Na2NBr (P-6m2)

The starting structure is that of NaS (P6_3/mmc), with S replaced by equal parts of N and Br in one ordered arrangement.

How was it computed?
The geometry is from r2SCAN (VASP, 520 eV cutoff) under symmetry constraints. Values from PBEsol (VASP) and the machine-learned potential PET-MAD-S 1.6 follow a separate relaxation.

Computing times, on virtual CPUs of a shared Intel Xeon server
Method | k-points | One run
r2SCAN (VASP) | 11×11×3 | not given
r2SCAN (GPAW) | 11×11×3 | 2.8 min on 8 CPUs
PBEsol (VASP) | 11×11×3 | not given
r2SCAN+D4 (VASP) | 11×11×3 | not given
PET-MAD-S 1.6 | n/a | under 1 s on 1 CPU
One run is the wall time to compute the 8-atom cell from scratch, at fixed geometry with those k-points, plus any analysis of its bands, orbitals and charges, which differs between methods.

The formation energy's elemental references include the Br2 molecule. The density of states is a broadened average over interpolated bands, and can be 20% or more from the value at the Fermi level itself.

Where are the atoms?
The crystal is hexagonal (P-6m2). Its primitive cell in JSON:
{"lattice_angstrom": [[3.9703, 0.0, 0.0], [-1.9852, 3.4384, 0.0], [0.0, 0.0, 11.9666]], "species": ["N", "N", "Na", "Na", "Na", "Na", "Br", "Br"], "fractional": [[0.0, 0.0, 0.4468], [0.0, 0.0, 0.5532], [0.6667, 0.3333, 0.6935], [0.6667, 0.3333, 0.3065], [0.0, 0.0, 0.0], [0.3333, 0.6667, 0.5], [0.3333, 0.6667, 0.843], [0.3333, 0.6667, 0.157]]}

What does the calculation predict?
Property | Method and value
Formation energy (eV/atom) | r2SCAN gives −0.903, PBEsol gives −0.779, PET-MAD-S 1.6 gives −0.907
Volume per atom (Å³) | r2SCAN gives 20.42, PBEsol gives 20.65, PET-MAD-S 1.6 gives 21.24
Density of states at E_F (states/eV per atom) | r2SCAN gives 0.31, PBEsol gives 0.28

It has no band gap in r2SCAN, and the states at the Fermi level are mainly N p.

What is known of its stability?
At 0 K, PET-MAD-S 1.6 finds almost no stiffness against one strain.